Cubic Mn3NCl3 from first principles

Mn3NCl3 was derived from Mg3NCl3 (Pm-3m; itself made from Mg3NF3 by substitution) by replacing Mg by Mn.

How was it computed?
Structure relaxed by PBEsol in the program Quantum ESPRESSO. Relaxed separately: PW91+U (VASP; U = 4.5 eV on Mn d, U = 6.2 eV on Ni d, U = 5 eV on Zn d) and the machine-learned potential PET-OMat-S.

Computing times, on virtual CPUs of a shared server
Method | k-points | One run
PBEsol (Quantum ESPRESSO) | 7×7×7 | 1.8 min on 4 CPUs
PW91+U (VASP) | 7×7×7 | not given
PET-OMat-S | n/a | under 1 s on 1 CPU
One run is the wall time to compute the 7-atom cell from scratch, at fixed geometry with those k-points, plus any analysis of its bands, orbitals and charges, which differs between methods.

A machine-learned potential finds that this structure, once disturbed, distorts and gains at least 263 meV per atom. The density of states is a broadened average over interpolated bands, and can be 20% or more from the value at the Fermi level itself. The formation energy's elemental references include antiferromagnetic fcc Mn. The spins were started parallel, and another order may lie lower.

Where are the atoms?
{"space_group": "Pm-3m (No. 221)", "abc_angstrom": [4.823, 4.823, 4.823], "angles": [90, 90, 90], "sites": [["N", "1b", 0.5, 0.5, 0.5], ["Mn", "3c", 0, 0.5, 0.5], ["Cl", "3d", 0, 0, 0.5]]}

What does the calculation predict?
Property | PBEsol | PW91+U | PET-OMat-S
Band gap (eV) | 0.00 | 0.47 | n/a
Formation energy (eV/atom) | −0.283 | n/a | −0.401
Spin moment per atom (μB) | 1.99 | 2.14 | n/a
Volume per atom (Å³) | 16.03 | 18.28 | 17.50
Bulk modulus (GPa) | n/a | n/a | 58
Density of states at E_F (states/eV per atom) | 0.33 | n/a | n/a

It has no band gap in PBEsol, and the states at the Fermi level are mainly Mn d.

What is known of its stability?
At 0 K, PET-OMat-S finds it unstable, with imaginary vibration at the zone centre (down to 197i cm⁻¹).